Relaxed structures: MgZn3SeTe3

Films of MgZn3SeTe3 with (010) faces were cut to different thicknesses. Each has the bulk's composition, and bare surfaces. Indices refer to the conventional cell of the ordered crystal (Cm). The in-plane lattice was held at the bulk's, and all atoms relaxed.

The (010) surface of MgZn3SeTe3 (Cm), 4.3 Å film, relaxed in HSE06:
16
Lattice="14.17 0.0194 0 -0.0541 7.4821 0 0 0 15.1309" pbc="T T F"
Te 4.58 1.245 6.035
Te 0.92 6.324 6.041
Te 11.552 1.245 6.519
Se 8.165 6.233 6.648
Zn 3.342 6.604 6.93
Zn 14.075 0.952 7.125
Mg 6.977 0.838 7.291
Zn 10.395 6.57 7.483
Zn 3.337 2.819 7.648
Mg 14.035 4.589 7.84
Zn 6.963 4.683 8.006
Zn 10.454 2.873 8.201
Se 1.107 2.482 8.483
Te 4.44 4.976 8.612
Te 8.032 2.592 9.09
Te 11.638 4.996 9.096

The (010) surface of MgZn3SeTe3 (Cm), 4.3 Å film, relaxed in PBEsol:
16
Lattice="14.0318 -0.0002 0 -0.0638 7.4015 0 0 0 15.1309" pbc="T T F"
Te 4.521 1.224 6.013
Te 0.895 6.279 6.027
Te 11.446 1.212 6.551
Se 8.097 6.15 6.616
Zn 3.292 6.525 6.924
Zn 13.945 0.926 7.16
Mg 6.897 0.814 7.309
Zn 10.286 6.474 7.503
Zn 3.302 2.773 7.628
Mg 13.881 4.515 7.822
Zn 6.898 4.627 7.971
Zn 10.34 2.824 8.207
Se 1.113 2.449 8.515
Te 4.398 4.913 8.58
Te 7.943 2.578 9.104
Te 11.505 4.925 9.118

The (010) surface of MgZn3SeTe3 (Cm), 4.3 Å film, relaxed in r2SCAN:
16
Lattice="14.1302 0.0172 0 -0.055 7.448 0 0 0 15.1309" pbc="T T F"
Te 4.558 1.242 6.022
Te 0.912 6.301 6.043
Te 11.524 1.239 6.546
Se 8.155 6.196 6.647
Zn 3.326 6.578 6.921
Zn 14.039 0.944 7.139
Mg 6.954 0.828 7.286
Zn 10.366 6.536 7.496
Zn 3.328 2.804 7.635
Mg 13.991 4.561 7.845
Zn 6.946 4.66 7.992
Zn 10.418 2.863 8.21
Se 1.118 2.464 8.484
Te 4.432 4.954 8.585
Te 8.005 2.586 9.088
Te 11.595 4.975 9.109

The (010) surface of MgZn3SeTe3 (Cm), 6.4 Å film, relaxed in HSE06:
24
Lattice="14.17 0.0194 0 -0.0541 7.4821 0 0 0 17.2618" pbc="T T F"
Te 0.896 6.078 6.23
Te 4.331 1.434 6.266
Te 11.589 1.385 6.337
Se 8.028 6.174 6.484
Mg 6.938 0.893 6.817
Zn 3.314 6.617 6.915
Zn 10.324 6.669 6.948
Zn 14.042 0.833 6.988
Se 0.974 2.313 8.631
Zn 3.585 2.382 8.631
Zn 10.764 2.445 8.631
Te 8.081 2.62 8.631
Mg 0.191 4.837 8.631
Te 4.519 5.012 8.631
Te 11.519 5.025 8.631
Zn 7.29 5.213 8.631
Zn 14.042 0.833 10.273
Zn 3.314 6.617 10.347
Zn 10.324 6.669 10.314
Mg 6.938 0.893 10.445
Se 8.028 6.174 10.778
Te 11.589 1.385 10.925
Te 4.331 1.434 10.995
Te 0.896 6.078 11.032

The (010) surface of MgZn3SeTe3 (Cm), 6.4 Å film, relaxed in PBEsol:
24
Lattice="14.0318 -0.0002 0 -0.0638 7.4015 0 0 0 17.2618" pbc="T T F"
Te 0.888 6.019 6.227
Te 4.262 1.435 6.276
Te 11.482 1.354 6.364
Se 7.948 6.065 6.49
Mg 6.857 0.859 6.846
Zn 13.903 0.788 7.038
Zn 3.268 6.56 6.969
Zn 10.206 6.592 7.003
Se 0.98 2.288 8.631
Zn 3.547 2.339 8.631
Zn 10.653 2.39 8.631
Te 8.01 2.603 8.631
Mg 0.2 4.804 8.631
Te 4.477 4.944 8.631
Te 11.401 4.94 8.631
Zn 7.21 5.162 8.631
Zn 13.903 0.788 10.224
Zn 3.268 6.56 10.293
Zn 10.206 6.592 10.259
Mg 6.857 0.859 10.416
Se 7.948 6.065 10.772
Te 11.482 1.354 10.898
Te 4.262 1.435 10.985
Te 0.888 6.019 11.035

The (010) surface of MgZn3SeTe3 (Cm), 6.4 Å film, relaxed in r2SCAN:
24
Lattice="14.1302 0.0172 0 -0.055 7.448 0 0 0 17.2618" pbc="T T F"
Te 0.901 6.055 6.233
Te 4.305 1.436 6.27
Te 11.563 1.368 6.35
Se 8.014 6.142 6.494
Mg 6.914 0.891 6.817
Zn 3.299 6.6 6.944
Zn 14.002 0.816 7.015
Zn 10.291 6.639 6.979
Se 0.977 2.298 8.631
Zn 3.573 2.368 8.631
Zn 10.727 2.421 8.631
Te 8.06 2.616 8.631
Mg 0.191 4.811 8.631
Te 4.511 4.99 8.631
Te 11.485 4.987 8.631
Zn 7.268 5.194 8.631
Zn 14.002 0.816 10.247
Zn 3.299 6.6 10.318
Zn 10.291 6.639 10.283
Mg 6.914 0.891 10.445
Se 8.014 6.142 10.767
Te 11.563 1.368 10.911
Te 4.305 1.436 10.992
Te 0.901 6.055 11.029

The (010) surface of MgZn3SeTe3 (Cm), 8.5 Å film, relaxed in HSE06:
32
Lattice="14.17 0.0194 0 -0.0541 7.4821 0 0 0 19.3927" pbc="T T F"
Te 4.334 1.404 6.134
Te 0.875 6.187 6.1
Te 11.565 1.347 6.371
Se 8.021 6.162 6.567
Zn 3.282 6.638 6.902
Mg 6.851 0.826 6.971
Zn 14.021 0.862 7.071
Zn 10.288 6.679 7.115
Zn 3.525 2.446 8.411
Mg 0.136 4.87 8.401
Se 0.969 2.403 8.61
Zn 10.709 2.482 8.58
Te 4.484 5.004 8.574
Zn 7.226 5.108 8.615
Te 8.054 2.563 8.709
Te 11.503 5.021 8.74
Te 4.445 1.27 10.653
Te 0.942 6.294 10.684
Te 11.596 1.273 10.819
Zn 0.168 1.357 10.778
Zn 3.597 6.213 10.813
Se 8.027 6.154 10.783
Mg 7.248 1.138 10.992
Zn 10.583 6.197 10.982
Zn 3.23 2.929 12.277
Zn 6.909 4.594 12.322
Mg 13.909 4.577 12.421
Zn 10.394 2.906 12.491
Se 0.963 2.411 12.826
Te 4.453 5.078 13.022
Te 7.987 2.455 13.293
Te 11.392 5.155 13.259

The (010) surface of MgZn3SeTe3 (Cm), 8.5 Å film, relaxed in PBEsol:
32
Lattice="14.0318 -0.0002 0 -0.0638 7.4015 0 0 0 19.3927" pbc="T T F"
Te 0.866 6.133 6.089
Te 4.267 1.407 6.153
Te 11.459 1.319 6.429
Se 7.939 6.057 6.591
Zn 3.236 6.578 6.944
Mg 6.747 0.775 7.054
Zn 13.888 0.813 7.123
Zn 10.166 6.606 7.183
Zn 3.487 2.408 8.427
Mg 0.144 4.827 8.39
Se 0.969 2.369 8.625
Zn 10.606 2.437 8.616
Te 4.437 4.941 8.573
Zn 7.143 5.048 8.634
Te 7.985 2.542 8.732
Te 11.388 4.949 8.763
Te 4.404 1.248 10.63
Te 0.937 6.243 10.661
Te 11.485 1.24 10.82
Zn 0.159 1.348 10.758
Zn 3.558 6.138 10.776
Se 7.953 6.07 10.767
Mg 7.192 1.126 11.003
Zn 10.471 6.109 10.966
Zn 3.182 2.905 12.21
Zn 6.84 4.514 12.269
Mg 13.731 4.476 12.339
Zn 10.283 2.877 12.448
Se 0.955 2.356 12.802
Te 4.411 5.02 12.963
Te 11.251 5.107 13.239
Te 7.914 2.433 13.304

The (010) surface of MgZn3SeTe3 (Cm), 8.5 Å film, relaxed in r2SCAN:
32
Lattice="14.1302 0.0172 0 -0.055 7.448 0 0 0 19.3927" pbc="T T F"
Te 4.307 1.407 6.139
Te 0.877 6.165 6.103
Te 11.538 1.337 6.401
Se 8.007 6.127 6.587
Zn 3.268 6.617 6.921
Mg 6.824 0.818 6.977
Zn 13.984 0.848 7.095
Zn 10.254 6.654 7.149
Zn 3.513 2.43 8.418
Mg 0.136 4.847 8.404
Se 0.971 2.388 8.613
Zn 10.677 2.464 8.6
Te 4.474 4.98 8.567
Zn 7.203 5.084 8.626
Te 8.036 2.555 8.708
Te 11.468 4.993 8.747
Te 4.43 1.26 10.645
Te 0.943 6.27 10.685
Te 11.567 1.264 10.826
Zn 0.166 1.352 10.767
Se 8.008 6.12 10.78
Zn 3.585 6.179 10.793
Mg 7.228 1.132 10.989
Zn 10.551 6.163 10.975
Zn 3.216 2.922 12.244
Zn 6.891 4.563 12.298
Mg 13.861 4.551 12.415
Zn 10.36 2.902 12.472
Se 0.969 2.394 12.806
Te 4.446 5.052 12.992
Te 7.97 2.449 13.289
Te 11.345 5.14 13.253

The (010) surface of MgZn3SeTe3 (Cm), 10.7 Å film, relaxed in HSE06:
40
Lattice="14.17 0.0194 0 -0.0541 7.4821 0 0 0 21.5236" pbc="T T F"
Te 4.258 1.418 6.205
Te 0.86 6.132 6.157
Te 11.586 1.361 6.32
Se 7.98 6.19 6.541
Mg 6.82 0.862 6.875
Zn 3.258 6.62 6.938
Zn 10.264 6.706 7.007
Zn 14.012 0.828 7.087
Zn 3.495 2.437 8.518
Zn 10.712 2.488 8.532
Te 8.058 2.622 8.548
Mg 0.118 4.83 8.473
Te 4.482 4.99 8.59
Te 11.484 5.026 8.6
Zn 7.211 5.154 8.626
Se 0.946 2.361 8.663
Mg 7.231 1.193 10.762
Zn 0.121 1.266 10.762
Te 4.42 1.289 10.762
Te 11.586 1.28 10.762
Te 0.931 6.214 10.762
Zn 3.577 6.235 10.762
Se 8.019 6.222 10.762
Zn 10.55 6.246 10.762
Se 0.946 2.361 12.861
Te 4.482 4.99 12.934
Te 11.484 5.026 12.924
Zn 7.211 5.154 12.898
Zn 3.495 2.437 13.006
Zn 10.712 2.488 12.992
Te 8.058 2.622 12.975
Mg 0.118 4.83 13.051
Zn 14.012 0.828 14.437
Zn 10.264 6.706 14.516
Mg 6.82 0.862 14.648
Zn 3.258 6.62 14.585
Se 7.98 6.19 14.983
Te 11.586 1.361 15.204
Te 4.258 1.418 15.318
Te 0.86 6.132 15.366

The (010) surface of MgZn3SeTe3 (Cm), 10.7 Å film, relaxed in PBEsol:
40
Lattice="14.0318 -0.0002 0 -0.0638 7.4015 0 0 0 21.5236" pbc="T T F"
Te 4.178 1.419 6.245
Te 0.852 6.067 6.169
Te 11.485 1.333 6.379
Se 7.896 6.086 6.574
Mg 6.717 0.816 6.951
Zn 3.209 6.558 7.009
Zn 10.141 6.638 7.081
Zn 13.879 0.773 7.153
Mg 0.122 4.778 8.485
Zn 3.455 2.402 8.552
Zn 10.611 2.446 8.565
Te 7.992 2.604 8.556
Te 4.435 4.929 8.62
Te 11.363 4.959 8.629
Se 0.944 2.32 8.695
Zn 7.128 5.095 8.653
Zn 0.108 1.244 10.762
Mg 7.185 1.177 10.762
Te 4.384 1.28 10.762
Te 11.471 1.251 10.762
Se 7.94 6.128 10.762
Te 0.927 6.157 10.762
Zn 3.542 6.176 10.762
Zn 10.437 6.167 10.762
Se 0.944 2.32 12.829
Te 4.435 4.929 12.904
Te 11.363 4.959 12.895
Zn 7.128 5.095 12.87
Zn 3.455 2.402 12.972
Zn 10.611 2.446 12.959
Te 7.992 2.604 12.968
Mg 0.122 4.778 13.039
Zn 13.879 0.773 14.371
Zn 10.141 6.638 14.443
Zn 3.209 6.558 14.515
Mg 6.717 0.816 14.573
Se 7.896 6.086 14.95
Te 11.485 1.333 15.145
Te 4.178 1.419 15.279
Te 0.852 6.067 15.354

The (010) surface of MgZn3SeTe3 (Cm), 10.7 Å film, relaxed in r2SCAN:
40
Lattice="14.1302 0.0172 0 -0.055 7.448 0 0 0 21.5236" pbc="T T F"
Te 4.227 1.421 6.22
Te 0.865 6.106 6.165
Te 11.563 1.349 6.347
Se 7.965 6.16 6.563
Mg 6.791 0.858 6.886
Zn 3.243 6.6 6.972
Zn 10.231 6.681 7.045
Zn 13.976 0.809 7.117
Zn 3.48 2.426 8.531
Zn 10.68 2.471 8.545
Te 8.04 2.617 8.549
Mg 0.117 4.801 8.478
Te 4.472 4.97 8.6
Te 11.448 4.998 8.612
Zn 7.189 5.133 8.638
Se 0.946 2.34 8.677
Zn 0.116 1.249 10.762
Mg 7.214 1.189 10.762
Te 4.405 1.288 10.762
Te 11.554 1.269 10.762
Te 0.936 6.184 10.762
Zn 3.568 6.211 10.762
Se 7.998 6.188 10.762
Zn 10.515 6.214 10.762
Se 0.946 2.34 12.847
Te 4.472 4.97 12.924
Te 11.448 4.998 12.911
Zn 7.189 5.133 12.886
Zn 3.48 2.426 12.993
Zn 10.68 2.471 12.978
Te 8.04 2.617 12.975
Mg 0.117 4.801 13.046
Zn 13.976 0.809 14.407
Zn 10.231 6.681 14.478
Mg 6.791 0.858 14.638
Zn 3.243 6.6 14.552
Se 7.965 6.16 14.96
Te 11.563 1.349 15.177
Te 4.227 1.421 15.303
Te 0.865 6.106 15.358
